Orthorhombic Cs2Ag2NiPdSe4 from first principles

Cs2Ag2NiPdSe4 was derived from CsKPdSe2 (Imm2) by replacing K by Tl, then making a 1 + 1 superlattice of Pd and Ni (010) planes (on the ordered crystal's own axes), then replacing Tl by Ag.

We optimised the atoms and lattice with plane-wave r2SCAN in our DFT code, keeping the symmetry. For comparison we relaxed it with the hybrid HSE06 (our DFT code) and PBEsol (our DFT code).

Computing times, on virtual CPUs of a shared AMD EPYC server
Method | k-points | One run
r2SCAN (our DFT code) | 7×3×3 | 93 s on 1 CPU
r2SCAN (GPAW) | 7×3×3 | not given
PBEsol (our DFT code) | 7×3×3 | 46 s on 1 CPU
r2SCAN+rVV10 (our DFT code) | 7×3×3 | 58 s on 1 CPU
MGGAC (VASP) | 7×3×3 | not given
CAM-B3LYP (VASP) | 4×2×2 | not given
HSE06 (our DFT code) | 4×2×2 | 74 s on 2 CPUs
One run is the wall time to compute the 10-atom cell from scratch, at fixed geometry with those k-points, plus any analysis of its bands, orbitals and charges, which differs between methods. Semilocal runs correct the energies, forces and stresses of HSE06 (our DFT code) for a coarse k-mesh, and a single run's time leaves them out.

A machine-learned potential finds that this structure, once disturbed, distorts and gains at least 168 meV per atom. The properties listed below are for a state with no moment on Ni. The HSE06 k-mesh is coarse, which can put its gap about 0.1 eV off.

The crystal is orthorhombic (Pmm2). Its primitive cell in fractional coordinates:
a, b, c = 3.647, 8.043, 9.807 Å; α, β, γ = 90°, 90°, 90°
Ag 0 0 0.4347
Ag 0.5 0.5 0.957
Se 0 0.1897 0.6671
Se 0.5 0.7096 0.1834
Se 0.5 0.2904 0.1834
Se 0 0.8103 0.6671
Ni 0.5 0 0.66
Pd 0 0.5 0.1817
Cs 0 0 0.9919
Cs 0.5 0.5 0.5059

Property | Method and value
Band gap (eV) | r2SCAN gives 0.05, HSE06 gives 0.59, PBEsol gives 0.00
Formation energy (eV/atom) | r2SCAN gives −0.435, HSE06 gives −0.499, PBEsol gives −0.309
Volume per atom (Å³) | r2SCAN gives 28.77, HSE06 gives 29.54, PBEsol gives 27.10
Harmonic-mean electron mass (m_e) | HSE06 gives 0.308
Harmonic-mean hole mass (m_e) | HSE06 gives 0.63

The r2SCAN gap is so narrow that the bands may be crossed or inverted. CAM-B3LYP typically makes a semiconductor's gap 2.5 eV too wide. The hybrid CAM-B3LYP in the program VASP disagrees on the band gap, giving 2.86 eV.

At 0 K, PBEsol finds it unstable, with imaginary vibration at the zone centre (down to 55i cm⁻¹).